Monoclinic CdHg3Sn2Si2P8 from first principles

This crystal was derived from Hg2SnSiP4 (I-4) by rearranging the Sn and Hg atoms into a pattern of space group Ama2, then replacing 25% of the Hg by Cd in an ordered pattern.

We optimised the atoms and lattice with plane-wave r2SCAN in VASP, keeping the symmetry. For comparison we relaxed it with the machine-learned potential PET-MAD-S 1.6 and SG4 (VASP).

Computing times, on virtual CPUs of a shared Intel Xeon server
Method | k-points | One run
r2SCAN (VASP) | 4×4×3 | 6.4 min on 2 CPUs
SG4 (VASP) | 4×4×3 | 2.5 min on 2 CPUs
PBE0 (VASP) | 2×2×2 | 4.4 min on 12 CPUs
HSE06 (VASP) | 2×2×2 | 4.7 min on 12 CPUs
PET-MAD-S 1.6 | n/a | under 1 s on 1 CPU
One run is the wall time to compute the 16-atom cell from scratch, at fixed geometry with those k-points, plus any analysis of its bands, orbitals and charges, which differs between methods.

The formation energy's elemental references include orthorhombic P. SG4 is a GGA for solids, built on the semiclassical atom's expansion to fourth order.

The crystal is monoclinic (C2). Its primitive cell in fractional coordinates:
a, b, c = 6.931, 6.931, 8.18 Å; α, β, γ = 90°, 90°, 72.22°
Si 0.5143 0.9864 0.2485
Si 0.9864 0.5143 0.7515
P 0.377 0.8895 0.0231
P 0.8879 0.3798 0.5256
P 0.844 0.8958 0.2514
P 0.3424 0.3851 0.7504
P 0.3798 0.8879 0.4744
P 0.8895 0.377 0.9769
P 0.3851 0.3424 0.2496
P 0.8958 0.844 0.7486
Sn 0.5075 0.5075 0
Sn 0.5065 0.5065 0.5
Cd 0.996 0.996 0.5
Hg 0.991 0.991 0
Hg 0.9806 0.5161 0.2503
Hg 0.5161 0.9806 0.7497

At 0 K, PET-MAD-S 1.6 finds no imaginary vibration in a supercell of 64 atoms.

Property | Method and value
Formation energy (eV/atom) | r2SCAN gives −0.051, PET-MAD-S 1.6 gives −0.070
Volume per atom (Å³) | r2SCAN gives 23.39, PET-MAD-S 1.6 gives 23.32, SG4 gives 22.87
Bulk modulus (GPa) | PET-MAD-S 1.6 gives 68

It has no band gap in r2SCAN.